Relaxed structures: CsPbBr2Cl

Biaxial strain was applied to CsPbBr2Cl in the (110) plane. Positive strain is tensile. The atoms and the rest of the lattice relaxed, so that the only stress is the imposed one.

CsPbBr2Cl (P4/mmm), -2% biaxial strain in the (110) plane, relaxed in LDA:
{"group": "Cmmm", "cell": {"a": 8.029, "b": 8.364, "c": 5.4}, "sites": [["Br", "4f", 0.25, 0.25, 0.5], ["Cl", "2b", 0, 0.5, 0], ["Cs", "2a", 0, 0, 0], ["Pb", "2c", 0, 0.5, 0.5]]}

CsPbBr2Cl (P4/mmm), -1% biaxial strain in the (110) plane, relaxed in LDA:
{"group": "Cmmm", "cell": {"a": 8.111, "b": 8.279, "c": 5.455}, "sites": [["Br", "4f", 0.25, 0.25, 0.5], ["Cl", "2b", 0, 0.5, 0], ["Cs", "2a", 0, 0, 0], ["Pb", "2c", 0, 0.5, 0.5]]}

CsPbBr2Cl (P4/mmm), +1% biaxial strain in the (110) plane, relaxed in LDA:
{"group": "Cmmm", "cell": {"a": 8.107, "b": 8.275, "c": 5.566}, "sites": [["Br", "4f", 0.25, 0.25, 0.5], ["Cl", "2b", 0, 0.5, 0], ["Cs", "2a", 0, 0, 0], ["Pb", "2c", 0, 0.5, 0.5]]}

CsPbBr2Cl (P4/mmm), +2% biaxial strain in the (110) plane, relaxed in LDA:
{"group": "Cmmm", "cell": {"a": 8.022, "b": 8.357, "c": 5.621}, "sites": [["Br", "4f", 0.25, 0.25, 0.5], ["Cl", "2b", 0, 0.5, 0], ["Cs", "2a", 0, 0, 0], ["Pb", "2c", 0, 0.5, 0.5]]}

CsPbBr2Cl (P4/mmm), +2% biaxial strain in the (110) plane, other dimensions held, relaxed in LDA:
{"group": "Cmmm", "cell": {"a": 8.193, "b": 8.357, "c": 5.621}, "sites": [["Br", "4f", 0.25, 0.25, 0.5], ["Cl", "2b", 0, 0.5, 0], ["Cs", "2a", 0, 0, 0], ["Pb", "2c", 0, 0.5, 0.5]]}
